Relaxed structures: Pt3Ni4Ge3Si

Biaxial strain was applied to Pt3Ni4Ge3Si in the (0001) plane. Positive strain is tensile. Indices refer to the conventional cell of the ordered crystal (P3m1). The atoms and the rest of the lattice relaxed, so that the only stress is the imposed one.

Pt3Ni4Ge3Si (P3m1), relaxed in PBEsol (VASP):
{"group": "P3m1", "cell": {"a": 3.933, "c": 11.441}, "sites": [["Ge", "1a", 0, 0, 0.1823], ["Ge", "1c", "2/3", "1/3", 0.4696], ["Ge", "1c", "2/3", "1/3", 0.9872], ["Ni", "1b", "1/3", "2/3", 0.1121], ["Ni", "1b", "1/3", "2/3", 0.3935], ["Ni", "1b", "1/3", "2/3", 0.6607], ["Ni", "1c", "2/3", "1/3", 0.7659], ["Pt", "1a", 0, 0, 0.5376], ["Pt", "1b", "1/3", "2/3", 0.8873], ["Pt", "1c", "2/3", "1/3", 0.2563], ["Si", "1a", 0, 0, 0.7474]]}

Pt3Ni4Ge3Si (P3m1), -0.8% biaxial strain in the (0001) plane, relaxed in r2SCAN (VASP):
{"group": "P3m1", "cell": {"a": 3.868, "c": 12.078}, "sites": [["Ge", "1a", 0, 0, 0.1799], ["Ge", "1c", "2/3", "1/3", 0.4621], ["Ge", "1c", "2/3", "1/3", 0.9855], ["Ni", "1b", "1/3", "2/3", 0.1072], ["Ni", "1b", "1/3", "2/3", 0.3901], ["Ni", "1b", "1/3", "2/3", 0.6694], ["Ni", "1c", "2/3", "1/3", 0.7739], ["Pt", "1a", 0, 0, 0.5415], ["Pt", "1b", "1/3", "2/3", 0.8922], ["Pt", "1c", "2/3", "1/3", 0.2582], ["Si", "1a", 0, 0, 0.74]]}

Pt3Ni4Ge3Si (P3m1), -0.8% biaxial strain in the (0001) plane, relaxed in PBEsol (VASP):
{"group": "P3m1", "cell": {"a": 3.902, "c": 11.608}, "sites": [["Ge", "1a", 0, 0, 0.1805], ["Ge", "1c", "2/3", "1/3", 0.4672], ["Ge", "1c", "2/3", "1/3", 0.9874], ["Ni", "1b", "1/3", "2/3", 0.1102], ["Ni", "1b", "1/3", "2/3", 0.3926], ["Ni", "1b", "1/3", "2/3", 0.6634], ["Ni", "1c", "2/3", "1/3", 0.7683], ["Pt", "1a", 0, 0, 0.5391], ["Pt", "1b", "1/3", "2/3", 0.8885], ["Pt", "1c", "2/3", "1/3", 0.2568], ["Si", "1a", 0, 0, 0.7459]]}

Pt3Ni4Ge3Si (P3m1), +0.8% biaxial strain in the (0001) plane, relaxed in r2SCAN (VASP):
{"group": "P3m1", "cell": {"a": 3.93, "c": 11.707}, "sites": [["Ge", "1a", 0, 0, 0.182], ["Ge", "1c", "2/3", "1/3", 0.4659], ["Ge", "1c", "2/3", "1/3", 0.9855], ["Ni", "1b", "1/3", "2/3", 0.1105], ["Ni", "1b", "1/3", "2/3", 0.3923], ["Ni", "1b", "1/3", "2/3", 0.6654], ["Ni", "1c", "2/3", "1/3", 0.7704], ["Pt", "1a", 0, 0, 0.5383], ["Pt", "1b", "1/3", "2/3", 0.8901], ["Pt", "1c", "2/3", "1/3", 0.2569], ["Si", "1a", 0, 0, 0.7426]]}

Pt3Ni4Ge3Si (P3m1), +0.8% biaxial strain in the (0001) plane, relaxed in PBEsol (VASP):
{"group": "P3m1", "cell": {"a": 3.965, "c": 11.277}, "sites": [["Ge", "1a", 0, 0, 0.1842], ["Ge", "1c", "2/3", "1/3", 0.4721], ["Ge", "1c", "2/3", "1/3", 0.9871], ["Ni", "1b", "1/3", "2/3", 0.1141], ["Ni", "1b", "1/3", "2/3", 0.3941], ["Ni", "1b", "1/3", "2/3", 0.6577], ["Ni", "1c", "2/3", "1/3", 0.7633], ["Pt", "1a", 0, 0, 0.5362], ["Pt", "1b", "1/3", "2/3", 0.8862], ["Pt", "1c", "2/3", "1/3", 0.2558], ["Si", "1a", 0, 0, 0.7491]]}

Pt3Ni4Ge3Si (P3m1), +1.6% biaxial strain in the (0001) plane, relaxed in r2SCAN (VASP) (doubtful):
{"group": "P3m1", "cell": {"a": 3.961, "c": 11.555}, "sites": [["Ge", "1a", 0, 0, 0.1836], ["Ge", "1c", "2/3", "1/3", 0.4678], ["Ge", "1c", "2/3", "1/3", 0.9851], ["Ni", "1b", "1/3", "2/3", 0.1121], ["Ni", "1b", "1/3", "2/3", 0.3936], ["Ni", "1b", "1/3", "2/3", 0.663], ["Ni", "1c", "2/3", "1/3", 0.7684], ["Pt", "1a", 0, 0, 0.5369], ["Pt", "1b", "1/3", "2/3", 0.889], ["Pt", "1c", "2/3", "1/3", 0.2564], ["Si", "1a", 0, 0, 0.7439]]}

Pt3Ni4Ge3Si (P3m1), +1.6% biaxial strain in the (0001) plane, relaxed in PBEsol (VASP):
{"group": "P3m1", "cell": {"a": 3.996, "c": 11.109}, "sites": [["Ge", "1a", 0, 0, 0.1863], ["Ge", "1c", "2/3", "1/3", 0.4752], ["Ge", "1c", "2/3", "1/3", 0.9872], ["Ni", "1b", "1/3", "2/3", 0.1164], ["Ni", "1b", "1/3", "2/3", 0.3943], ["Ni", "1b", "1/3", "2/3", 0.6543], ["Ni", "1c", "2/3", "1/3", 0.7602], ["Pt", "1a", 0, 0, 0.5347], ["Pt", "1b", "1/3", "2/3", 0.8848], ["Pt", "1c", "2/3", "1/3", 0.2555], ["Si", "1a", 0, 0, 0.7512]]}

Pt3Ni4Ge3Si (P3m1), +1.6% biaxial strain in the (0001) plane, other dimensions held, relaxed in r2SCAN (VASP):
{"group": "P3m1", "cell": {"a": 3.961, "c": 11.885}, "sites": [["Ge", "1a", 0, 0, 0.1835], ["Ge", "1c", "2/3", "1/3", 0.4646], ["Ge", "1c", "2/3", "1/3", 0.9826], ["Ni", "1b", "1/3", "2/3", 0.1109], ["Ni", "1b", "1/3", "2/3", 0.3932], ["Ni", "1b", "1/3", "2/3", 0.6676], ["Ni", "1c", "2/3", "1/3", 0.7715], ["Pt", "1a", 0, 0, 0.538], ["Pt", "1b", "1/3", "2/3", 0.8912], ["Pt", "1c", "2/3", "1/3", 0.2573], ["Si", "1a", 0, 0, 0.7396]]}

Pt3Ni4Ge3Si (P3m1), +1.6% biaxial strain in the (0001) plane, other dimensions held, relaxed in PBEsol (VASP):
{"group": "P3m1", "cell": {"a": 3.996, "c": 11.441}, "sites": [["Ge", "1a", 0, 0, 0.185], ["Ge", "1c", "2/3", "1/3", 0.4704], ["Ge", "1c", "2/3", "1/3", 0.985], ["Ni", "1b", "1/3", "2/3", 0.114], ["Ni", "1b", "1/3", "2/3", 0.3955], ["Ni", "1b", "1/3", "2/3", 0.6598], ["Ni", "1c", "2/3", "1/3", 0.7652], ["Pt", "1a", 0, 0, 0.5361], ["Pt", "1b", "1/3", "2/3", 0.887], ["Pt", "1c", "2/3", "1/3", 0.2558], ["Si", "1a", 0, 0, 0.7461]]}
